Crystal record: C3Ge2Si (Imm2)

This crystal was built from Sn3Ge2Si (Imm2; itself made from Ge by substitution) by replacing Sn by C.

Our DFT code relaxed the cell in r2SCAN, with our DFT code's soft PAW datasets, plane waves to 500 eV, Gaussian smearing of 0.1 eV. That geometry also served for the hybrid HSE06 (our DFT code).

Computing times, on virtual CPUs of a shared AMD EPYC server
Method | k-points | One run
r2SCAN (our DFT code) | 8×8×8 | 47 s on 1 CPU
HLE17 (VASP) | 8×8×8 | not given
r2SCANh (our DFT code) | 5×5×5 | 47 s on 1 CPU
HSE06 (our DFT code) | 8×8×8 | 49 s on 4 CPUs
One run is the wall time to compute the 6-atom cell from scratch, at fixed geometry with those k-points, plus any analysis of its bands, orbitals and charges, which differs between methods.

The formation energy's elemental references include diamond-cubic C. For the thermal conductivity, force constants were fitted to randomly displaced supercells, with k-meshes of their own, for the phonons' Boltzmann equation with three-phonon, four-phonon and isotope scattering. The crystal is perfect, ordered and at its 0 K volume, and conduction and scattering by electrons are left out. With r2SCAN or PBEsol, half of about 90 measured crystals came within a fifth and nine in ten within a factor of 2, not counting the softest and most anharmonic, for which no value is given. A random alloy can conduct several times less than an ordered one, and tens of times less if its masses differ widely. A learned potential lacks long-range dipole forces, and is typically 10 to 25% from DFT.

data_C3Ge2Si
_symmetry_space_group_name_H-M 'Imm2'
_symmetry_Int_Tables_number 44
_cell_length_a 3.186
_cell_length_b 9.538
_cell_length_c 4.654
_cell_angle_alpha 90
_cell_angle_beta 90
_cell_angle_gamma 90
loop_
_atom_site_label
_atom_site_fract_x
_atom_site_fract_y
_atom_site_fract_z
Si1 0 0.5 0.3193
Ge1 0 0.3216 0.9725
C1 0 0.1465 0.2168
C2 0 0 0.052

At 0 K, r2SCAN finds no imaginary vibration at the zone centre. In r2SCAN it is unstable against its elements.

Property | r2SCAN | HSE06
Band gap (eV) | 0.70 | 1.16
Formation energy (eV/atom) | 0.469 | n/a
Volume per atom (Å³) | 11.78 | n/a
Mean lattice thermal conductivity at 300 K (W/(m K)) | 125.4 | n/a

In r2SCAN the gap is indirect; the valence edge is mainly C p. PBEsol in our DFT code disagrees on the band gap, giving 0.28 eV. Local-orbital PBEsol in the program CP2K disagrees on the band gap, giving 0.34 eV.